Relaxed structures: Hf2Ta2C3N

One point defect at a time was put into Hf2Ta2C3N: C-on-N antisite; Hf vacancy (next to 6 C); C interstitial. The perfect cell has 32 atoms. Its lattice was held, and the atoms relaxed.

A neutral C-on-N antisite in Hf2Ta2C3N (Pmmm), 32-atom cell, relaxed in r2SCAN:
{"group": "Fmmm", "cell": {"a": 8.964, "b": 12.877, "c": 12.884}, "sites": [["C", "4a", 0, 0, 0], ["C", "8c", 0, 0.25, 0.25], ["C", "8i", 0, 0, 0.2497], ["C", "32p", 0.2487, 0.1254, 0.3764], ["Hf", "8d", 0.25, 0, 0.25], ["Hf", "8e", 0.25, 0.25, 0], ["Hf", "8f", 0.25, 0.25, 0.25], ["Hf", "8g", 0.2464, 0, 0.5], ["N", "4b", 0, 0, 0.5], ["N", "8h", 0, 0.2483, 0.5], ["Ta", "16m", 0, 0.1194, 0.1295], ["Ta", "16m", 0, 0.1245, 0.3653]]}

A neutral C-on-N antisite in Hf2Ta2C3N (Pmmm), 32-atom cell, relaxed in PBEsol:
{"group": "Fmmm", "cell": {"a": 8.929, "b": 12.783, "c": 12.792}, "sites": [["C", "4a", 0, 0, 0], ["C", "8c", 0, 0.25, 0.25], ["C", "8i", 0, 0, 0.2496], ["C", "32p", 0.2489, 0.1253, 0.3762], ["Hf", "8d", 0.25, 0, 0.25], ["Hf", "8e", 0.25, 0.25, 0], ["Hf", "8f", 0.25, 0.25, 0.25], ["Hf", "8g", 0.2471, 0, 0.5], ["N", "4b", 0, 0, 0.5], ["N", "8h", 0, 0.2484, 0.5], ["Ta", "16m", 0, 0.1205, 0.1289], ["Ta", "16m", 0, 0.1244, 0.3667]]}

A neutral Hf vacancy (next to 6 C) in Hf2Ta2C3N (Pmmm), 32-atom cell, relaxed in r2SCAN:
{"group": "Fmmm", "cell": {"a": 8.964, "b": 12.877, "c": 12.884}, "sites": [["C", "8e", 0.25, 0.25, 0], ["C", "8g", 0.2462, 0, 0.5], ["C", "16m", 0, 0.1238, 0.1255], ["C", "16m", 0, 0.1277, 0.3712], ["Hf", "4a", 0, 0, 0], ["Hf", "8c", 0, 0.25, 0.25], ["Hf", "8h", 0, 0.2481, 0.5], ["Hf", "8i", 0, 0, 0.2539], ["N", "8d", 0.25, 0, 0.25], ["N", "8f", 0.25, 0.25, 0.25], ["Ta", "32p", 0.2448, 0.1207, 0.3839]]}

A neutral Hf vacancy (next to 6 C) in Hf2Ta2C3N (Pmmm), 32-atom cell, relaxed in PBEsol:
{"group": "Fmmm", "cell": {"a": 8.929, "b": 12.783, "c": 12.792}, "sites": [["C", "8e", 0.25, 0.25, 0], ["C", "8g", 0.2455, 0, 0.5], ["C", "16m", 0, 0.1239, 0.1255], ["C", "16m", 0, 0.1271, 0.372], ["Hf", "4a", 0, 0, 0], ["Hf", "8c", 0, 0.25, 0.25], ["Hf", "8h", 0, 0.2481, 0.5], ["Hf", "8i", 0, 0, 0.2537], ["N", "8d", 0.25, 0, 0.25], ["N", "8f", 0.25, 0.25, 0.25], ["Ta", "32p", 0.2455, 0.1212, 0.3828]]}

A neutral C interstitial in Hf2Ta2C3N (Pmmm), 32-atom cell, relaxed in r2SCAN:
{"group": "Fmm2", "cell": {"a": 8.964, "b": 12.884, "c": 12.877}, "sites": [["C", "4a", 0, 0, 0.3017], ["C", "8c", 0, 0.2481, 0.7552], ["C", "8c", 0, 0.2498, 0.007], ["C", "16e", 0.2476, 0.1247, 0.8817], ["C", "16e", 0.2484, 0.1243, 0.6293], ["Hf", "8b", 0.25, 0.25, 0.0052], ["Hf", "8b", 0.25, 0.25, 0.2551], ["Hf", "8d", 0.2398, 0, 0.256], ["Hf", "8d", 0.2489, 0, 0.0052], ["N", "4a", 0, 0, 0.1947], ["N", "4a", 0, 0, 0.5142], ["N", "4a", 0, 0, 0.7563], ["N", "4a", 0, 0, 0.9939], ["Ta", "8c", 0, 0.1293, 0.6326], ["Ta", "8c", 0, 0.1298, 0.8764], ["Ta", "8c", 0, 0.1404, 0.3812], ["Ta", "8c", 0, 0.1423, 0.13]]}

A neutral C interstitial in Hf2Ta2C3N (Pmmm), 32-atom cell, relaxed in PBEsol:
{"group": "Fmm2", "cell": {"a": 8.929, "b": 12.792, "c": 12.783}, "sites": [["C", "4a", 0, 0, 0.3008], ["C", "8c", 0, 0.2481, 0.7555], ["C", "8c", 0, 0.2499, 0.0066], ["C", "16e", 0.2479, 0.1247, 0.8816], ["C", "16e", 0.2485, 0.1244, 0.6294], ["Hf", "8b", 0.25, 0.25, 0.0053], ["Hf", "8b", 0.25, 0.25, 0.2553], ["Hf", "8d", 0.2413, 0, 0.2559], ["Hf", "8d", 0.2486, 0, 0.0052], ["N", "4a", 0, 0, 0.1941], ["N", "4a", 0, 0, 0.5123], ["N", "4a", 0, 0, 0.7564], ["N", "4a", 0, 0, 0.9958], ["Ta", "8c", 0, 0.1287, 0.6311], ["Ta", "8c", 0, 0.1292, 0.8776], ["Ta", "8c", 0, 0.1394, 0.3829], ["Ta", "8c", 0, 0.1419, 0.129]]}
